Relaxed structures: Fe2Co3Ni3

In Fe2Co3Ni3, every Ni atom was replaced by Mn, Pd or Pt. Each began in the structure of Fe2Co3Ni3, and the atoms and the lattice relaxed within its symmetry.

Fe2Co3Pt3 (Fmmm), held on the lattice of Fe2Co3Ni3, spin-polarized, relaxed in PBEsol:
{"group": "Fmmm", "cell": {"a": 6.934, "b": 6.974, "c": 7.004}, "sites": [["Co", "4a", 0, 0, 0], ["Co", "8d", 0.25, 0, 0.25], ["Fe", "8c", 0, 0.25, 0.25], ["Pt", "4b", 0, 0, 0.5], ["Pt", "8e", 0.25, 0.25, 0]]}
